Relaxed structures: Ga3AlP2As2

In Ga3AlP2As2, one As atom in 8 was replaced by Si, Ge or Sb. All runs used one cell of 32 atoms, in which the atoms and the lattice relaxed.

Ga3AlP2As2 (Amm2), relaxed in HSE06:
{"group": "Amm2", "cell": {"a": 3.941, "b": 7.881, "c": 11.152}, "sites": [["Al", "2b", 0.5, 0, 0.4951], ["As", "4e", 0.5, 0.2492, 0.6249], ["Ga", "2b", 0.5, 0, 0.9962], ["Ga", "4d", 0, 0.2499, 0.7542], ["P", "2a", 0, 0, 0.3752], ["P", "2a", 0, 0, 0.8753]]}

Si substituting for As in Ga3AlP2As2 (Amm2), 1 in 8, relaxed in r2SCAN:
32
Lattice="7.8117 0 0 -3.9058 -7.8767 -0.002 0 -0.0029 -11.1867" pbc="T T T"
As -1.953 -5.903 -9.791
As 1.953 -5.904 -9.794
As 1.953 -1.982 -9.792
As 5.859 -1.973 -9.789
Ga 0.001 -5.906 -8.333
Ga 3.904 -5.906 -8.333
Ga 0.002 -1.974 -8.343
Ga 3.904 -1.974 -8.343
P 0.006 -3.932 -6.995
P 3.9 -3.932 -6.995
P 0.002 -0.01 -7.008
P 3.904 -0.01 -7.008
Al 1.953 -0.001 -5.654
Al 1.953 -7.874 -5.648
Ga 1.953 -3.98 -5.602
Ga -1.953 -3.946 -5.641
As -1.953 -5.914 -4.197
Si 1.953 -5.917 -4.24
As 1.953 -1.959 -4.21
As 5.859 -1.976 -4.207
Ga 0.002 -1.965 -2.757
Ga 3.904 -1.965 -2.757
Ga 0.063 -5.903 -2.73
Ga 3.843 -5.903 -2.73
P -3.901 -7.876 -1.395
P -0.005 -7.876 -1.395
P -0.004 -3.929 -1.399
P 3.91 -3.929 -1.399
Al 1.953 -3.935 -0.053
Al 5.859 -3.933 -0.045
Ga 1.953 -0.002 -0.026
Ga 5.859 -0.002 -0.036

Si substituting for As in Ga3AlP2As2 (Amm2), 1 in 8, relaxed in PBEsol:
32
Lattice="7.7949 0 0 -3.8975 -7.8635 -0.0015 0 -0.0021 -11.1671" pbc="T T T"
As -1.949 -5.893 -9.772
As 1.949 -5.894 -9.776
As 1.949 -1.978 -9.773
As 5.846 -1.967 -9.771
Ga 0.002 -5.895 -8.314
Ga 3.896 -5.895 -8.314
Ga 0.001 -1.971 -8.325
Ga 3.896 -1.971 -8.325
P 0.007 -3.925 -6.98
P 3.89 -3.925 -6.98
P 0.001 -0.009 -6.999
P 3.896 -0.009 -6.999
Al -1.949 -7.862 -5.646
Al 1.949 -7.859 -5.638
Ga 1.949 -3.974 -5.592
Ga -1.949 -3.942 -5.631
As -1.949 -5.903 -4.183
Si 1.949 -5.907 -4.231
As 1.949 -1.957 -4.203
As 5.846 -1.973 -4.2
Ga 0.002 -1.96 -2.75
Ga 3.895 -1.96 -2.75
Ga 0.064 -5.895 -2.724
Ga 3.834 -5.895 -2.724
P -3.892 -7.862 -1.393
P -0.005 -7.862 -1.393
P -0.005 -3.922 -1.402
P 3.903 -3.922 -1.402
Al 1.949 -3.929 -0.056
Al 5.846 -3.926 -0.046
Ga 1.949 -0.003 -0.027
Ga 5.846 -0.003 -0.039

Si substituting for As in Ga3AlP2As2 (Amm2), 1 in 8, relaxed in HSE06:
32
Lattice="7.8307 0 0 -3.9154 -7.8779 -0.0024 0 -0.0034 -11.2302" pbc="T T T"
As -1.958 -5.904 -9.828
As 1.958 -5.905 -9.831
As 1.958 -1.984 -9.828
As 5.873 -1.975 -9.826
Ga 0.001 -5.908 -8.37
Ga 3.915 -5.908 -8.37
Ga 0.002 -1.974 -8.379
Ga 3.914 -1.974 -8.379
P 0.004 -3.934 -7.024
P 3.911 -3.934 -7.024
P 0.002 -0.011 -7.032
P 3.913 -0.011 -7.032
Al 1.958 -7.875 -5.679
Ga -1.958 -3.944 -5.67
Al 1.958 -0.003 -5.679
Ga 1.958 -3.976 -5.64
Si 1.958 -5.918 -4.26
As -1.958 -5.916 -4.213
As 1.958 -1.961 -4.223
As 5.873 -1.972 -4.221
Ga 0.002 -1.965 -2.767
Ga 3.913 -1.965 -2.767
Ga 0.062 -5.905 -2.733
Ga 3.853 -5.905 -2.733
P -0.005 -3.929 -1.397
P 3.92 -3.929 -1.397
P 0.005 -0.001 -1.395
P 3.911 -0.001 -1.395
Al 1.958 -3.936 -0.053
Al 5.873 -3.934 -0.045
Ga 1.958 -0.002 -0.029
Ga 5.873 -0.003 -0.037

Ge substituting for As in Ga3AlP2As2 (Amm2), 1 in 8, relaxed in r2SCAN:
32
Lattice="7.8165 0 0 -3.9083 -7.8834 -0.0025 0 -0.0034 -11.1988" pbc="T T T"
As -1.954 -5.909 -9.801
As 1.954 -5.91 -9.804
As 1.954 -1.988 -9.802
As 5.862 -1.971 -9.8
Ga 0.001 -1.976 -8.357
Ga 3.907 -1.976 -8.357
Ga 0.002 -5.912 -8.344
Ga 3.907 -5.912 -8.344
P 0.002 -3.933 -7.007
P 3.906 -3.933 -7.007
P 0.005 -0.013 -7.02
P 3.903 -0.013 -7.02
Al 1.954 -0.001 -5.659
Al 5.862 -0.019 -5.669
Ga 1.954 -3.961 -5.625
Ga -1.954 -3.949 -5.648
Ge 1.954 -5.932 -4.257
As -1.954 -5.919 -4.203
As 1.954 -1.956 -4.212
As 5.862 -1.982 -4.211
Ga 0.002 -1.966 -2.759
Ga 3.906 -1.966 -2.759
Ga 0.045 -5.907 -2.716
Ga 3.864 -5.907 -2.716
P -0.006 -3.928 -1.395
P 3.915 -3.928 -1.395
P 0.007 -0.002 -1.389
P 3.901 -0.002 -1.389
Al 1.954 -3.94 -0.052
Al 5.862 -3.933 -0.039
Ga 1.954 -0.006 -0.021
Ga 5.862 0 -0.036

Ge substituting for As in Ga3AlP2As2 (Amm2), 1 in 8, relaxed in PBEsol:
32
Lattice="7.7998 0 0 -3.8999 -7.8699 -0.0024 0 -0.0033 -11.1826" pbc="T T T"
As -1.95 -5.9 -9.785
As 1.95 -5.9 -9.79
As 1.95 -1.986 -9.786
As 5.85 -1.965 -9.785
Ga 0.002 -5.9 -8.328
Ga 3.898 -5.9 -8.328
Ga 0.001 -1.974 -8.342
Ga 3.899 -1.974 -8.342
P 0.003 -3.926 -6.995
P 3.897 -3.926 -6.995
P 0.005 -0.013 -7.013
P 3.894 -0.013 -7.013
Al -1.95 -7.869 -5.654
Al 5.85 -0.021 -5.663
Ga 1.95 -3.953 -5.618
Ga -1.95 -3.945 -5.64
Ge 1.95 -5.922 -4.251
As -1.95 -5.908 -4.192
As 1.95 -1.953 -4.206
As 5.85 -1.98 -4.205
Ga 0.002 -1.96 -2.754
Ga 3.898 -1.96 -2.754
Ga 0.046 -5.898 -2.71
Ga 3.854 -5.898 -2.71
P -0.008 -3.921 -1.398
P 3.907 -3.921 -1.398
P 0.008 -0.002 -1.387
P 3.892 -0.002 -1.387
Al 1.95 -3.934 -0.056
Al 5.85 -3.925 -0.04
Ga 1.95 -0.007 -0.021
Ga 5.85 0 -0.038

Ge substituting for As in Ga3AlP2As2 (Amm2), 1 in 8, relaxed in HSE06:
32
Lattice="7.8392 0 0 -3.9196 -7.8845 -0.0025 0 -0.0035 -11.241" pbc="T T T"
As -1.96 -5.91 -9.837
As 1.96 -5.91 -9.839
As 1.96 -1.991 -9.837
As 5.879 -1.972 -9.835
Ga 0 -5.913 -8.381
Ga 3.919 -5.913 -8.381
Ga 0.001 -1.976 -8.392
Ga 3.918 -1.976 -8.392
P 0 -3.935 -7.035
P 3.92 -3.935 -7.035
P 0.007 -0.013 -7.043
P 3.913 -0.013 -7.043
Ga 1.96 -3.956 -5.665
Ga -1.96 -3.947 -5.676
Al 1.96 -0.003 -5.684
Al 5.879 -0.019 -5.701
Ge 1.96 -5.93 -4.271
As -1.96 -5.92 -4.218
As 1.96 -1.959 -4.224
As 5.879 -1.977 -4.224
Ga 0.002 -1.966 -2.769
Ga 3.918 -1.966 -2.769
Ga 0.041 -5.909 -2.719
Ga 3.878 -5.909 -2.719
P -0.007 -3.928 -1.392
P 3.927 -3.928 -1.392
P 0.007 -0.005 -1.389
P 3.912 -0.005 -1.389
Al 1.96 -3.941 -0.053
Al 5.879 -3.933 -0.038
Ga 1.96 -0.007 -0.022
Ga 5.879 0 -0.037

Sb substituting for As in Ga3AlP2As2 (Amm2), 1 in 8, relaxed in r2SCAN:
32
Lattice="7.9138 0 0 -3.9569 -7.9055 -0.0004 0 -0.0006 -11.1834" pbc="T T T"
As -1.978 -5.925 -9.784
As 1.978 -5.924 -9.788
As 1.978 -2.011 -9.787
As 5.935 -1.956 -9.787
Ga 0.001 -1.979 -8.367
Ga 3.956 -1.979 -8.367
Ga 0.001 -5.927 -8.346
Ga 3.956 -5.927 -8.346
P -0.017 -3.937 -7.011
P 3.974 -3.937 -7.011
P 0.021 -0.016 -7.018
P 3.936 -0.016 -7.018
Ga 1.978 -3.854 -5.712
Al 5.935 -0.113 -5.738
Al -1.978 -7.896 -5.642
Ga -1.978 -3.966 -5.627
As -1.978 -5.937 -4.186
Sb 1.978 -5.937 -4.199
As 5.935 -1.999 -4.193
As 1.978 -1.943 -4.193
Ga -0.083 -5.927 -2.671
Ga 4.04 -5.927 -2.671
Ga 0.001 -1.973 -2.749
Ga 3.956 -1.973 -2.749
P -0.019 -3.934 -1.371
P 3.975 -3.934 -1.371
P 0.019 -0.012 -1.367
P 3.938 -0.012 -1.367
Al 1.978 -3.962 -0.061
Ga 1.978 -7.897 -0.048
Al 5.935 -3.93 -0.023
Ga 1.978 -0.025 -0.008

Sb substituting for As in Ga3AlP2As2 (Amm2), 1 in 8, relaxed in PBEsol:
32
Lattice="7.9018 0 0 -3.9509 -7.8895 -0.0001 0 -0.0001 -11.1603" pbc="T T T"
As -1.975 -5.914 -9.762
As 1.975 -5.912 -9.766
As 1.975 -2.009 -9.766
As 5.926 -1.949 -9.766
Ga 0.001 -5.913 -8.326
Ga 3.95 -5.913 -8.326
Ga 0.001 -1.976 -8.347
Ga 3.95 -1.976 -8.347
P -0.018 -3.929 -6.994
P 3.969 -3.929 -6.994
P 0.023 -0.015 -7.007
P 3.928 -0.015 -7.007
Ga 1.975 -3.846 -5.702
Al 5.926 -0.113 -5.731
Al -1.975 -7.879 -5.632
Ga -1.975 -3.957 -5.615
As -1.975 -5.924 -4.176
Sb 1.975 -5.926 -4.19
As 5.926 -1.994 -4.182
As 1.975 -1.94 -4.182
Ga -0.083 -5.916 -2.663
Ga 4.034 -5.916 -2.663
Ga 0.001 -1.967 -2.741
Ga 3.95 -1.967 -2.741
P -0.019 -3.925 -1.372
P 3.97 -3.925 -1.372
P 0.02 -0.012 -1.363
P 3.931 -0.012 -1.363
Ga 1.975 -7.88 -0.051
Al 1.975 -3.955 -0.066
Al 5.926 -3.921 -0.024
Ga 1.975 -0.027 -0.008

Sb substituting for As in Ga3AlP2As2 (Amm2), 1 in 8, relaxed in HSE06:
32
Lattice="7.9233 0 0 -3.9617 -7.9207 -0.0004 0 -0.0006 -11.2106" pbc="T T T"
As -1.981 -5.936 -9.809
As 1.981 -5.935 -9.813
As 1.981 -2.015 -9.812
As 5.942 -1.961 -9.812
Ga 0.001 -5.938 -8.365
Ga 3.96 -5.938 -8.365
Ga 0 -1.983 -8.386
Ga 3.961 -1.983 -8.386
P -0.017 -3.945 -7.027
P 3.979 -3.945 -7.027
P 0.02 -0.016 -7.032
P 3.941 -0.016 -7.032
Al -1.981 -7.912 -5.656
Ga 1.981 -3.863 -5.726
Al 5.942 -0.109 -5.749
Ga -1.981 -3.973 -5.642
As -1.981 -5.948 -4.198
Sb 1.981 -5.949 -4.21
As 5.942 -2.001 -4.204
As 1.981 -1.947 -4.204
Ga 0.001 -1.977 -2.755
Ga 3.961 -1.977 -2.755
Ga -0.082 -5.939 -2.678
Ga 4.044 -5.939 -2.678
P -0.018 -3.942 -1.373
P 3.98 -3.942 -1.373
P 0.019 -0.013 -1.372
P 3.943 -0.013 -1.372
Al 1.981 -3.969 -0.061
Ga 1.981 -7.912 -0.049
Al 5.942 -3.938 -0.024
Ga 1.981 -0.024 -0.01
